Relaxed structures: CdZrO3

Hydrostatic pressure was applied to CdZrO3. The atoms and the lattice relaxed at each pressure.

CdZrO3 (Pnma), relaxed in HSE06 (VASP):
{"group": "Pnma", "cell": {"a": 5.686, "b": 8.035, "c": 5.53}, "sites": [["Cd", "4c", 0.0429, 0.25, 0.4917], ["O", "4c", 0.0516, 0.75, 0.1092], ["O", "8d", 0.1924, 0.5586, 0.6887], ["Zr", "4a", 0, 0, 0]]}

CdZrO3 (Pnma), relaxed in vdW-DF2 (VASP):
{"group": "Pnma", "cell": {"a": 5.826, "b": 8.248, "c": 5.683}, "sites": [["Cd", "4c", 0.038, 0.25, 0.4939], ["O", "4c", 0.0484, 0.75, 0.1063], ["O", "8d", 0.1932, 0.5566, 0.6895], ["Zr", "4a", 0, 0, 0]]}

CdZrO3 (Pnma), at 5 GPa, relaxed in HSE06 (VASP):
{"group": "Pnma", "cell": {"a": 5.647, "b": 7.96, "c": 5.478}, "sites": [["Cd", "4c", 0.0465, 0.25, 0.4903], ["O", "4c", 0.0521, 0.75, 0.1112], ["O", "8d", 0.1917, 0.5596, 0.6876], ["Zr", "4a", 0, 0, 0]]}

CdZrO3 (Pnma), at 5 GPa, relaxed in PBEsol (VASP):
{"group": "Pnma", "cell": {"a": 5.642, "b": 7.94, "c": 5.454}, "sites": [["Cd", "4c", 0.0502, 0.25, 0.4889], ["O", "4c", 0.0524, 0.75, 0.1131], ["O", "8d", 0.1902, 0.5606, 0.6856], ["Zr", "4a", 0, 0, 0]]}

CdZrO3 (Pnma), at 5 GPa, relaxed in r2SCAN (VASP):
{"group": "Pnma", "cell": {"a": 5.665, "b": 7.969, "c": 5.482}, "sites": [["Cd", "4c", 0.0494, 0.25, 0.4889], ["O", "4c", 0.052, 0.75, 0.1129], ["O", "8d", 0.1914, 0.5604, 0.687], ["Zr", "4a", 0, 0, 0]]}

CdZrO3 (Pnma), at 5 GPa, relaxed in vdW-DF2 (VASP):
{"group": "Pnma", "cell": {"a": 5.774, "b": 8.158, "c": 5.62}, "sites": [["Cd", "4c", 0.0418, 0.25, 0.4926], ["O", "4c", 0.0493, 0.75, 0.1084], ["O", "8d", 0.1921, 0.5577, 0.6881], ["Zr", "4a", 0, 0, 0]]}

CdZrO3 (Pnma), at 10 GPa, relaxed in HSE06 (VASP):
{"group": "Pnma", "cell": {"a": 5.613, "b": 7.892, "c": 5.429}, "sites": [["Cd", "4c", 0.0497, 0.25, 0.489], ["O", "4c", 0.0524, 0.75, 0.1131], ["O", "8d", 0.191, 0.5604, 0.6865], ["Zr", "4a", 0, 0, 0]]}

CdZrO3 (Pnma), at 10 GPa, relaxed in PBEsol (VASP):
{"group": "Pnma", "cell": {"a": 5.611, "b": 7.872, "c": 5.401}, "sites": [["Cd", "4c", 0.0538, 0.25, 0.4872], ["O", "4c", 0.0525, 0.75, 0.1154], ["O", "8d", 0.1897, 0.5616, 0.6843], ["Zr", "4a", 0, 0, 0]]}

CdZrO3 (Pnma), at 10 GPa, relaxed in r2SCAN (VASP):
{"group": "Pnma", "cell": {"a": 5.632, "b": 7.902, "c": 5.432}, "sites": [["Cd", "4c", 0.0525, 0.25, 0.4877], ["O", "4c", 0.0522, 0.75, 0.1148], ["O", "8d", 0.1906, 0.5612, 0.6856], ["Zr", "4a", 0, 0, 0]]}

CdZrO3 (Pnma), at 10 GPa, relaxed in vdW-DF2 (VASP):
{"group": "Pnma", "cell": {"a": 5.73, "b": 8.079, "c": 5.563}, "sites": [["Cd", "4c", 0.0455, 0.25, 0.4913], ["O", "4c", 0.05, 0.75, 0.1104], ["O", "8d", 0.1913, 0.5587, 0.6868], ["Zr", "4a", 0, 0, 0]]}

CdZrO3 (Pnma), at 20 GPa, relaxed in HSE06 (VASP):
{"group": "Pnma", "cell": {"a": 5.561, "b": 7.775, "c": 5.337}, "sites": [["Cd", "4c", 0.0558, 0.25, 0.4861], ["O", "4c", 0.0526, 0.75, 0.117], ["O", "8d", 0.19, 0.562, 0.6842], ["Zr", "4a", 0, 0, 0]]}

CdZrO3 (Pnma), at 20 GPa, relaxed in PBEsol (VASP):
{"group": "Pnma", "cell": {"a": 5.564, "b": 7.754, "c": 5.3}, "sites": [["Cd", "4c", 0.0608, 0.25, 0.4835], ["O", "4c", 0.0521, 0.75, 0.1197], ["O", "8d", 0.1886, 0.5632, 0.6816], ["Zr", "4a", 0, 0, 0]]}

CdZrO3 (Pnma), at 20 GPa, relaxed in r2SCAN (VASP):
{"group": "Pnma", "cell": {"a": 5.583, "b": 7.784, "c": 5.337}, "sites": [["Cd", "4c", 0.0588, 0.25, 0.4845], ["O", "4c", 0.0522, 0.75, 0.1189], ["O", "8d", 0.1896, 0.5627, 0.6831], ["Zr", "4a", 0, 0, 0]]}

CdZrO3 (Pnma), at 20 GPa, relaxed in vdW-DF2 (VASP):
{"group": "Pnma", "cell": {"a": 5.663, "b": 7.943, "c": 5.461}, "sites": [["Cd", "4c", 0.052, 0.25, 0.4886], ["O", "4c", 0.0505, 0.75, 0.1142], ["O", "8d", 0.1899, 0.5604, 0.6843], ["Zr", "4a", 0, 0, 0]]}
